Relaxed structures from a DFT study of Cu on Cd's site in CdSe (P63mc)

They can include metastable forms and reference structures, such as a clean host or a free molecule. Learned potentials proposed many of the starting structures, and made any amorphous part.

A periodic cell (Cd23CuSe24, charge +1, net moment 2 μB), relaxed in DD-RSH-CAM:
48
Lattice="8.6326 0 -7.0431 -4.3163 7.476 -7.0431 4.3163 7.476 7.0431" pbc="T T T"
Cd 6.451 8.731 -10.594
Se 4.297 4.982 -7.922
Se 2.148 8.736 -7.949
Se 6.463 8.712 -7.942
Cd 4.366 2.493 -7.025
Cu 8.631 2.489 -7.032
Cd -2.166 6.242 -7.026
Cd 2.152 6.243 -7.038
Cd 6.474 6.215 -7.05
Cd 4.315 9.973 -7.028
Cd 8.634 9.955 -7.038
Se 8.657 2.528 -4.563
Se 4.3 2.478 -4.372
Se -2.136 6.217 -4.371
Se 2.129 6.219 -4.384
Se 6.468 6.233 -4.402
Se 0 9.963 -4.409
Se 4.318 9.967 -4.386
Se 8.648 9.96 -4.39
Se 6.479 13.715 -4.41
Cd 6.513 1.271 -3.56
Cd 2.13 1.245 -3.467
Cd 4.308 4.984 -3.528
Cd 8.629 4.972 -3.534
Cd 2.152 8.714 -3.518
Cd 6.484 8.719 -3.515
Cd 0 12.45 -3.529
Cd 4.32 12.466 -3.526
Cd 8.628 12.457 -3.527
Cd -0.001 4.943 -3.446
Se 4.313 4.99 -0.88
Se 8.651 4.989 -0.886
Se 2.148 8.688 -0.874
Se 6.509 8.729 -0.874
Se 0.004 12.441 -0.881
Se 4.301 12.473 -0.881
Se 2.033 1.289 -0.8
Se -0.021 4.84 -0.77
Se 10.907 8.794 -0.838
Cd 4.283 2.49 -0.016
Cd 2.136 6.197 0.023
Cd 6.483 6.234 0
Cd 10.82 6.265 -0.018
Cd 4.325 9.963 -0.029
Se 4.324 9.969 2.611
Se 2.158 6.246 2.669
Se 6.475 6.241 2.651
Cd 2.184 8.738 3.55

A periodic cell (Cd23CuSe24, charge +3), relaxed in DD-RSH-CAM:
48
Lattice="8.6326 0 -7.0431 -4.3163 7.476 -7.0431 4.3163 7.476 7.0431" pbc="T T T"
Cd 6.434 8.733 -10.621
Se 6.464 8.721 -7.963
Se 4.319 4.985 -7.932
Se 2.144 8.747 -7.947
Cd 2.161 6.239 -7.055
Cd 6.502 6.217 -7.079
Cd -2.155 6.26 -7.061
Cd 4.399 2.498 -7.041
Cd 4.323 9.984 -7.041
Se 8.613 2.52 -4.601
Se 4.295 2.482 -4.387
Se -2.145 6.22 -4.388
Se 2.125 6.212 -4.392
Se 6.462 6.238 -4.426
Se -0.014 9.957 -4.434
Se 4.313 9.969 -4.401
Se 8.65 9.955 -4.392
Se 6.473 13.723 -4.429
Cd 6.485 1.261 -3.556
Cd 8.609 4.965 -3.562
Cd 2.129 1.231 -3.477
Cd -0.007 4.94 -3.467
Cd 4.308 4.989 -3.548
Cd 2.149 8.709 -3.538
Cd 6.477 8.721 -3.533
Cd 4.304 12.466 -3.542
Cd 8.618 12.459 -3.547
Se 4.304 4.99 -0.893
Se 8.654 5.005 -0.91
Se 2.161 8.686 -0.887
Se 6.539 8.726 -0.884
Se 0.017 12.446 -0.889
Se 4.311 12.475 -0.889
Se 1.972 1.315 -0.813
Se -0.012 4.797 -0.783
Se 10.993 8.822 -0.814
Cd 4.342 9.963 -0.056
Cu 0.015 2.493 0.012
Cd 4.263 2.491 -0.045
Cd 2.128 6.199 0.01
Cd 6.485 6.233 -0.012
Cd 10.835 6.262 -0.041
Cd 0.011 9.954 -0.011
Se 6.464 6.238 2.637
Se 4.325 9.964 2.611
Se 2.15 6.243 2.664
Cd 4.309 4.964 3.5
Cd 2.189 8.737 3.55

A periodic cell (Cd23CuSe24, charge +2, net moment 1 μB), relaxed in DD-RSH-CAM:
48
Lattice="8.6326 0 -7.0431 -4.3163 7.476 -7.0431 4.3163 7.476 7.0431" pbc="T T T"
Cd 6.46 8.727 -10.574
Se 4.305 4.983 -7.919
Se 2.145 8.735 -7.928
Se 6.474 8.687 -7.925
Cd 6.511 6.173 -7.072
Cd 4.348 2.494 -7.02
Cu 8.632 2.495 -7.019
Cd 2.154 6.24 -7.041
Cd -2.186 6.288 -7.027
Cd 4.324 9.965 -7.037
Se 8.636 2.461 -4.526
Se 4.295 2.48 -4.368
Se -2.146 6.225 -4.377
Se 2.144 6.225 -4.389
Se 6.481 6.226 -4.417
Se -0.001 9.968 -4.401
Se 4.319 9.971 -4.389
Se 8.646 9.961 -4.39
Se 6.471 13.708 -4.406
Cd 8.628 4.944 -3.55
Cd 2.121 1.261 -3.463
Cd 6.489 1.253 -3.536
Cd 0.001 4.952 -3.498
Cd 4.317 4.989 -3.533
Cd 2.155 8.717 -3.522
Cd 6.483 8.713 -3.525
Cd 10.809 8.739 -3.478
Cd 0.002 12.455 -3.522
Cd 4.313 12.465 -3.517
Cd 8.626 12.457 -3.529
Se 4.326 4.998 -0.879
Se 8.653 4.986 -0.896
Se 2.148 8.683 -0.87
Se 6.501 8.729 -0.875
Se 0.004 12.453 -0.87
Se 4.283 12.494 -0.866
Se 2.027 1.36 -0.799
Se 0.027 4.806 -0.849
Se 10.9 8.808 -0.813
Cd 4.294 2.503 -0.011
Cd 2.14 6.185 0.018
Cd 6.493 6.234 0.006
Cd 10.808 6.268 -0.018
Cd -0.001 9.952 0.001
Cd 4.316 9.97 -0.043
Se 4.313 9.965 2.607
Se 2.154 6.244 2.672
Se 6.476 6.254 2.661
